Crystal record: CuNi2O3 (Cmmm)

The starting structure is that of MnFe2O3 (Cmmm), with Fe replaced by Ni and Mn replaced by Cu.

Structure relaxed by PBE in the program VASP. Relaxed separately: the machine-learned potential MACE-MPA-0.

Computing times, on virtual CPUs of a shared server
Method | k-points | One run
PBE (VASP) | 7×7×7 | 5.1 min on 6 CPUs
MACE-MPA-0 | n/a | under 1 s on 1 CPU
One run is the wall time to compute the 12-atom cell from scratch, at fixed geometry with those k-points, plus any analysis of its bands, orbitals and charges, which differs between methods.

A machine-learned potential finds that this structure, once disturbed, distorts and gains at least 9 meV per atom. PBE often misses the gap of magnetic compounds like this one. The spins were started parallel, and another order may lie lower.

The crystal is orthorhombic (Cmmm). Its primitive cell in JSON:
{"lattice_angstrom": [[2.0834, -6.5302, 0.0], [2.0834, 6.5302, 0.0], [0.0, 0.0, 4.1665]], "species": ["O", "O", "O", "O", "O", "O", "Ni", "Ni", "Ni", "Ni", "Cu", "Cu"], "fractional": [[0.6683, 0.3317, 0.5], [0.1556, 0.8444, 0.0], [0.3317, 0.6683, 0.5], [0.8444, 0.1556, 0.0], [0.5, 0.5, 0.0], [0.0, 0.0, 0.5], [0.1668, 0.8332, 0.5], [0.8332, 0.1668, 0.5], [0.0, 0.0, 0.0], [0.5, 0.5, 0.5], [0.6668, 0.3332, 0.0], [0.3332, 0.6668, 0.0]]}

Property | Method and value
Formation energy (eV/atom) | PBE gives −0.504
Spin moment per atom (μB) | PBE gives 0.60
Volume per atom (Å³) | PBE gives 9.45, MACE-MPA-0 gives 9.52
Bulk modulus (GPa) | MACE-MPA-0 gives 200

It has no band gap in PBE, and the states at the Fermi level are mainly Ni d, Cu d and O p. In GPAW, PBE gives a formation energy of −0.450 eV/atom.

At 0 K, MACE-MPA-0 finds it unstable, with imaginary vibration in a supercell of 24 atoms (down to 115i cm⁻¹). In PBE another ordering, of space group Cmcm, lies 22 meV/atom lower.